Orthorhombic CdCo2As2O8 from first principles

The starting structure is that of Pd2HgP2O8 (Fddd), with Pd replaced by Co, P replaced by As, and Hg replaced by Cd.

VASP relaxed the atoms and the lattice in PBE+U, with PBE PAW potentials (O, Co, As, Cd), a 520 eV cutoff, Gaussian smearing of 0.05 eV, U = 3.32 eV on Co d and 4×4×4 k-points along the computed cell's own vectors. r2SCAN was run once at that geometry, with no U, from the same starting spins. The spins are collinear and spin–orbit coupling is left out, so no moment has an orbital part. An atom's moment is the part within a sphere round it, so the atoms' moments needn't add up to the cell's. In a test, such moments on V to Ni lay typically 0.2 to 0.4 μB from measured ordered moments. In a test, a search of spin orders like the one below ended with antiparallel spins for three in four known antiferromagnets, and with parallel ones for seven in eight ferromagnets.

Computing times, on virtual CPUs of a shared server
Method | k-points | Work | Runs | Total CPU time
PBE+U (VASP) | 4×4×4 | 1 cell of 26 atoms, relaxed | 6 | 17 h
r2SCAN (VASP) | 4×4×4 | 1 cell of 26 atoms, fixed geometry | 1 | 2 h
A total includes any relaxation, mostly from another method's geometry, and further runs for band edges, spin states, other properties or references, whose cells and meshes can differ.

The PBE+U formation energy is against the pure elements, each relaxed by the same method but with no U on Co. It includes the fitted corrections of Wang et al. (2021) that the Materials Project uses: −0.687 eV for each O and −1.638 eV for each Co. In a test on known compounds, such values lay typically 0.05 eV per atom from measured enthalpies, and over 0.18 in one case of ten. It doesn't show whether the crystal is stable against other compounds.

The crystal is orthorhombic (Fddd). Its 26-atom cell in JSON:
{"lattice_angstrom": [[0.0, 6.3102, 8.1424], [3.3894, 0.0, 8.1424], [3.3894, 6.3102, 0.0]], "species": ["O", "O", "O", "O", "O", "O", "O", "O", "O", "O", "O", "O", "O", "O", "O", "O", "Co", "Co", "Co", "Co", "As", "As", "As", "As", "Cd", "Cd"], "fractional": [[0.6905, 0.0823, 0.8132], [0.414, 0.8132, 0.0823], [0.8132, 0.414, 0.6905], [0.0823, 0.6905, 0.414], [0.5595, 0.1677, 0.4368], [0.836, 0.4368, 0.1677], [0.4368, 0.836, 0.5595], [0.1677, 0.5595, 0.836], [0.1273, 0.8989, 0.5992], [0.3746, 0.5992, 0.8989], [0.5992, 0.3746, 0.1273], [0.8989, 0.1273, 0.3746], [0.1227, 0.3511, 0.6508], [0.8754, 0.6508, 0.3511], [0.6508, 0.8754, 0.1227], [0.3511, 0.1227, 0.8754], [0.125, 0.625, 0.125], [0.125, 0.125, 0.625], [0.125, 0.125, 0.125], [0.625, 0.125, 0.125], [0.9531, 0.9531, 0.5469], [0.5469, 0.5469, 0.9531], [0.2969, 0.2969, 0.7031], [0.7031, 0.7031, 0.2969], [0.75, 0.75, 0.75], [0.5, 0.5, 0.5]]}

Spin moments in μB, in the same order of atoms:
PBE+U: 0.04 −0.04 −0.04 0.04 0.04 −0.04 −0.04 0.04 −0.04 0.04 0.04 −0.04 −0.04 0.04 0.04 −0.04 2.71 −2.71 −2.71 2.71 0.00 0.00 0.00 0.00 0.00 0.00
r2SCAN: 0.05 −0.05 −0.05 0.05 0.05 −0.05 −0.05 0.05 −0.05 0.05 0.05 −0.05 −0.05 0.05 0.05 −0.05 2.67 −2.67 −2.67 2.67 0.00 0.00 0.00 0.00 0.00 0.00

Net spin moment of the 26-atom cell: PBE+U gives 0.00 μB, r2SCAN gives 0.00 μB
Formation energy: PBE+U gives −1.545 eV/atom
Volume: PBE+U gives 13.40 Å³ per atom

In PBE+U the state given has antiparallel spins that cancel, and a gap at the computed k-points. Its spins started with sizes of 4 μB on Co. The crystal was first relaxed from a start with parallel spins, and two other patterns of signs were then tried at that geometry. The lower lay 5 meV per atom of Co below the first state, so it was relaxed in its turn and is the one given. The first had parallel spins, with a net moment of 12.00 μB for this cell. So small a difference leaves the true order open. The relaxation kept the symmetry of the atoms and their starting spins. Any distortions of under 0.02 Å were then averaged out.